Monoclinic Co7Ga3 from first principles

The starting structure is a calculated one from the Alexandria database (agm002144141).

PBEsol: plane-wave DFT, gave the structure
HSE06: hybrid DFT, at the PBEsol geometry
SevenNet-l3i5: machine-learned potential, relaxed for itself
r2SCAN: meta-GGA DFT, relaxed for itself

Computing times, on virtual CPUs of a shared AMD EPYC server
Method | k-points | One run
PBEsol | 8×8×7 | 90 s on 2 CPUs
r2SCAN | 8×8×7 | 74 s on 2 CPUs
HSE06 | 8×8×7 | 88 s on 16 CPUs
SevenNet-l3i5 | n/a | under 1 s on 1 CPU
PBEsol+DMFT (w2dynamics) | 10×8×10 | not given
One run is the wall time to compute the 10-atom cell from scratch, at fixed geometry with those k-points, plus any analysis of its bands, orbitals and charges, which differs between methods. DMFT's k-points and times are for primitive cells, which can have fewer atoms, and one run covers its bands and all the iterations of its loop.

HSE06 tends to make a metal's bands too wide and its moments too large, so a GGA is often nearer to measurement. The density of states is a broadened average over interpolated bands, and can be 20% or more from the value at the Fermi level itself. Bulk Co7Ga3 was computed with parallel spins. At its relaxed geometry under PBEsol, the lower of two antiparallel starts ends about 35 meV per magnetic atom higher, and no other order was tried.

data_Co7Ga3
_symmetry_space_group_name_H-M 'C2/m'
_symmetry_Int_Tables_number 12
_cell_length_a 11.634
_cell_length_b 4.03
_cell_length_c 4.881
_cell_angle_alpha 90
_cell_angle_beta 103.87
_cell_angle_gamma 90
loop_
_atom_site_label
_atom_site_fract_x
_atom_site_fract_y
_atom_site_fract_z
Co1 0 0 0
Co2 0.1987 0 0.7987
Co3 0.3992 0 0.5931
Co4 0.4064 0 0.0908
Ga1 0 0 0.5
Ga2 0.2015 0 0.2859

Property | PBEsol | HSE06 | SevenNet-l3i5 | r2SCAN
Formation energy (eV/atom) | −0.136 | n/a | −0.131 | n/a
Spin moment per atom (μB) | 0.75 | 1.15 | n/a | 1.08
Volume per atom (Å³) | 11.11 | n/a | 11.66 | n/a
Bulk modulus (GPa) | 206 | n/a | 183 | n/a
Density of states at E_F (states/eV per atom) | 0.99 | 0.22 | n/a | 0.49
Shear modulus (GPa) | 66 | n/a | 53 | n/a

It has no band gap in PBEsol, and the states at the Fermi level are mainly Co d. It has none in HSE06 either. Dynamical mean-field theory (PBEsol+DMFT in w2dynamics; U = 7.3 eV and J = 0.88 eV on Co d) describes the paramagnet at 600 K. Such results depend on U and J. The paramagnet is a metal whose quasiparticles are damped, so its mass enhancement is rough. It has a mass enhancement of 3.6 and unscreened d moments of up to 1.5 μB.

At 0 K, PBEsol finds no imaginary vibration at the zone centre.